Crystal record: TaVAl6 (Cmmm)

TaVAl6 was modelled from VAl3 (I4/mmm) by replacing 50% of the V by Ta in an ordered pattern.

How was it computed?
Structure relaxed by PBEsol in the program VASP. Relaxed separately: the machine-learned potential PET-OMAD-S and PBE (GPAW).

Computing times, on virtual CPUs of a shared server
Method | k-points | One run
PBEsol (VASP) | 9×9×8 | not given
PBE (GPAW) | 9×9×8 | 3.1 min on 4 CPUs
PET-OMAD-S | n/a | under 1 s on 1 CPU
One run is the wall time to compute the 8-atom cell from scratch, at fixed geometry with those k-points, plus any analysis of its bands, orbitals and charges, which differs between methods.

The density of states is a broadened average over interpolated bands, and can be 20% or more from the value at the Fermi level itself.

Where are the atoms?
The crystal is orthorhombic (Cmmm). Its primitive cell in extended XYZ format, in Å:
8
Lattice="-1.8952 -1.8952 4.195 1.8952 1.8952 4.195 -3.791 3.791 0" pbc="T T T"
Al -1.895 1.895 0
Al 0 0 4.195
Al -0.01 1.905 2.097
Al -3.781 1.886 2.097
Al -1.905 0.01 2.097
Al -1.886 3.781 2.097
Ta 0 0 0
V -1.895 1.895 4.195

What is known of its stability?
At 0 K, PBE finds no imaginary vibration at the zone centre. Its PBEsol energy of mixing from VAl3 and TaAl3 in the I4/mmm structure is +9 meV/atom.

What does the calculation predict?
Property | PBEsol | PET-OMAD-S | PBE
Formation energy (eV/atom) | −0.296 | −0.285 | −0.297
Volume per atom (Å³) | 15.07 | 15.06 | 15.46
Bulk modulus (GPa) | n/a | 127 | 126
Density of states within 0.4 eV of E_F (states/eV per atom) | 0.24 | n/a | 0.25
Shear modulus (GPa) | n/a | 90 | 100
Debye temperature from elasticity (K) | n/a | 543 | 573

It has no band gap in PBEsol, and the states at the Fermi level are mainly V d and Ta d.